Relaxed structures: HgTe

In HgTe, every Te atom was replaced by S or Se. Each began in the structure of HgTe, and the atoms and the lattice relaxed within its symmetry.

HgS (P3121), relaxed in PBEsol (GPAW) (doubtful):
{"group": "P3_121", "cell": {"a": 4.108, "c": 9.417}, "sites": [["Hg", "3a", 0, 0.6931, "2/3"], ["S", "3b", 0, 0.5114, "1/6"]]}
